Crystal record: Mn3CuIn4 (I4/mmm)

Mn3CuIn4 was modelled from MnAl (P4/mmm) by replacing Al by In, then replacing 25% of the Mn by Cu in an ordered pattern.

How was it computed?
The DFT code relaxed the cell in PBEsol, with the DFT code's soft PAW datasets, plane waves to 420 eV, Gaussian smearing of 0.1 eV. A copy was also relaxed with the machine-learned potential SevenNet-0 and r2SCAN.

Computing times, on virtual CPUs of a shared AMD EPYC server
Method | k-points | One run
PBEsol | 8×8×8 | 67 s on 1 CPU
r2SCAN | 8×8×8 | 73 s on 1 CPU
SevenNet-0 | n/a | under 1 s on 1 CPU
PBEsol+DMFT (w2dynamics) | 8×8×8 | not given
One run is the wall time to compute the 8-atom cell from scratch, at fixed geometry with those k-points, plus any analysis of its bands, orbitals and charges, which differs between methods. DMFT's k-points and times are for primitive cells, which can have fewer atoms, and one run covers its bands and all the iterations of its loop.

PBEsol: This metal's shear constants change too much with the k-mesh or smearing to give. The formation energy's elemental references include antiferromagnetic fcc Mn. Bulk Mn3CuIn4 was computed with parallel spins. At its relaxed geometry under PBEsol, the lower of two antiparallel starts ends about 40 meV per magnetic atom lower, so the moment, gap and stability given are not the ground state's.

What does the calculation predict?
Property | Method and value
Formation energy (eV/atom) | PBEsol gives 0.208, SevenNet-0 gives 0.176
Spin moment per atom (μB) | PBEsol gives 1.11, r2SCAN gives 1.39
Volume per atom (Å³) | PBEsol gives 16.50, SevenNet-0 gives 17.83
Bulk modulus (GPa) | PBEsol gives 94, SevenNet-0 gives 74

It has no band gap in PBEsol, and the states at the Fermi level are mainly Mn d. Dynamical mean-field theory (PBEsol+DMFT in w2dynamics; U = 6 eV and J = 0.76 eV on Mn d) describes the paramagnet at 600 K. Such results depend on U and J. The paramagnet is a bad metal, in which d electrons of Mn scatter too strongly to form quasiparticles, so it has no mass enhancement. It has unscreened d moments of up to 3.1 μB.

What is known of its stability?
At 0 K, PBEsol finds no imaginary vibration at the zone centre. In PBEsol it is unstable against its elements.

Where are the atoms?
data_Mn3CuIn4
_symmetry_space_group_name_H-M 'I4/mmm'
_symmetry_Int_Tables_number 139
_cell_length_a 5.946
_cell_length_b 5.946
_cell_length_c 7.468
_cell_angle_alpha 90
_cell_angle_beta 90
_cell_angle_gamma 90
loop_
_atom_site_label
_atom_site_fract_x
_atom_site_fract_y
_atom_site_fract_z
In1 0.25 0.25 0.25
Cu1 0 0 0
Mn1 0 0 0.5
Mn2 0 0.5 0